Relaxed structures: TiTaGe2Si2

In TiTaGe2Si2, a fraction x of the Ti atoms was replaced by W. Every composition used one cell of 12 atoms with 2 of these sites, and the atoms and the lattice relaxed.

TiWTa2Ge4Si4 (C222), relaxed in PBEsol (Quantum ESPRESSO):
{"group": "C222", "cell": {"a": 8.493, "b": 8.673, "c": 4.81}, "sites": [["Ge", "8l", 0.0911, 0.2494, 0.7483], ["Si", "4e", 0.1514, 0, 0], ["Si", "4f", 0.1572, 0.5, 0.5], ["Ta", "4k", 0.25, 0.25, 0.2513], ["Ti", "2d", 0, 0, 0.5], ["W", "2b", 0, 0.5, 0]]}

WTaGe2Si2 (F222), relaxed in r2SCAN (VASP):
{"group": "F222", "cell": {"a": 4.747, "b": 8.635, "c": 8.788}, "sites": [["Ge", "8g", 0, 0, 0.1529], ["Si", "8h", 0.25, 0.25, 0.601], ["Ta", "4b", 0, 0, 0.5], ["W", "4c", 0.25, 0.25, 0.25]]}

WTaGe2Si2 (F222), relaxed in PBEsol (Quantum ESPRESSO):
{"group": "F222", "cell": {"a": 4.75, "b": 8.5, "c": 8.727}, "sites": [["Ge", "8f", 0, 0.1569, 0], ["Si", "8i", 0.25, 0.095, 0.25], ["Ta", "4b", 0, 0, 0.5], ["W", "4d", 0.25, 0.25, 0.75]]}
